Trigonal CoPdO3 from first principles

This crystal was modelled from CoPdO3 (R-3) by rearranging the Co and Pd atoms into a pattern of space group R3.

How was it computed?
The geometry is from r2SCAN (VASP, 520 eV cutoff) under symmetry constraints. Values from PBEsol (VASP) and the machine-learned potential MACE-MPA-0 follow a separate relaxation.

Computing times, on virtual CPUs of a shared Intel Xeon server
Method | k-points | One run
r2SCAN (VASP) | 7×7×7 | not given
r2SCAN (GPAW) | 7×7×7 | 2.6 h on 8 CPUs
PBEsol (VASP) | 7×7×7 | not given
OFR2 (VASP) | 7×7×7 | not given
MACE-MPA-0 | n/a | 1.1 s on 1 CPU
One run is the wall time to compute the 20-atom cell from scratch, at fixed geometry with those k-points, plus any analysis of its bands, orbitals and charges, which differs between methods.

The properties listed below are for a state with no moment on Co.

Where are the atoms?
The crystal is trigonal (R3). Its primitive cell in POSCAR format:
CoPdO3
1.0
-2.497 4.3249 0
4.994 0 0
2.497 1.4416 -9.1704
O Co Pd
12 4 4
Direct
0.8783 0.0476 0.366
0.3868 0.0734 0.8709
0.6487 0.959 0.1165
0.1453 0.9506 0.645
0.5865 0.4647 0.366
0.0558 0.4426 0.8709
0.9245 0.5732 0.1165
0.4044 0.5498 0.645
0.1693 0.7558 0.366
0.6865 0.7423 0.8709
0.3103 0.2348 0.1165
0.8053 0.2097 0.645
0.4211 0.8421 0.7368
0.9249 0.8498 0.2252
0.0744 0.1487 0.7769
0.6761 0.3521 0.9718
0.579 0.158 0.263
0.3276 0.6552 0.0172
0.822 0.644 0.534
0.1732 0.3465 0.4803

What does the calculation predict?
Formation energy (eV/atom): r2SCAN gives −0.811, PBEsol gives −0.730
Volume per atom (Å³): r2SCAN gives 9.90, PBEsol gives 9.75, MACE-MPA-0 gives 10.87
Bulk modulus (GPa): MACE-MPA-0 gives 160

It has no band gap in r2SCAN. In GPAW, r2SCAN gives a formation energy of −0.730 eV/atom.

What is known of its stability?
At 0 K, MACE-MPA-0 finds no imaginary vibration in a supercell of 80 atoms. In r2SCAN another ordering, of space group R-3, lies 16 meV/atom lower.